Computed properties of Ba3SrZn2O6 (C2)

Ba3SrZn2O6 was modelled from Ba2CuO3 (Immm) by replacing 25% of the Ba by Sr in an ordered pattern, then replacing Cu by Zn.

The geometry is from r2SCAN (VASP, 520 eV cutoff) under symmetry constraints. Single-point runs followed with the hybrid HSE06 (VASP). Values from PBEsol (VASP) and the machine-learned potential MACE-MPA-0 follow a separate relaxation.

Computing times, on virtual CPUs of a shared Intel Xeon server
Method | k-points | One run
r2SCAN (VASP) | 6×6×6 | 5.4 min on 16 CPUs
PBEsol (VASP) | 6×6×6 | 2.7 min on 6 CPUs
HSE06 (VASP) | 4×4×4 | 43 min on 16 CPUs
MACE-MPA-0 | n/a | under 1 s on 1 CPU
One run is the wall time to compute the 12-atom cell from scratch, at fixed geometry with those k-points, plus any analysis of its bands, orbitals and charges, which differs between methods.

data_Ba3SrZn2O6
_symmetry_space_group_name_H-M 'C2'
_symmetry_Int_Tables_number 5
_cell_length_a 5.583
_cell_length_b 13.201
_cell_length_c 5.576
_cell_angle_alpha 90
_cell_angle_beta 97.64
_cell_angle_gamma 90
loop_
_atom_site_label
_atom_site_fract_x
_atom_site_fract_y
_atom_site_fract_z
O1 0.2468 0.4972 0.2645
O2 0 0.6601 0.5
O3 0 0.1438 0
O4 0 0.8522 0
O5 0 0.3471 0.5
Zn1 0 0.9982 0
Zn2 0 0.501 0.5
Sr1 0 0.8553 0.5
Ba1 0 0.3505 0
Ba2 0 0.6485 0
Ba3 0 0.1489 0.5

Ba has 7 O at 2.62 to 2.80 Å; Sr has 7 O at 2.58 to 2.79 Å; Zn has 4 O at 1.92 to 2.17 Å.

Method | Band gap (eV) | Formation energy (eV/atom) | Volume per atom (Å³)
r2SCAN | 1.31 | −2.387 | 16.97
HSE06 | 2.26 | n/a | n/a
PBEsol | 0.89 | −2.233 | 16.58
MACE-MPA-0 | n/a | n/a | 17.57

In r2SCAN the gap is direct; the valence edge is mainly O p and Zn d; the conduction edge is mainly Zn p, Ba d and O p.

At 0 K, MACE-MPA-0 finds it unstable, with imaginary vibration at the zone centre (down to 70i cm⁻¹).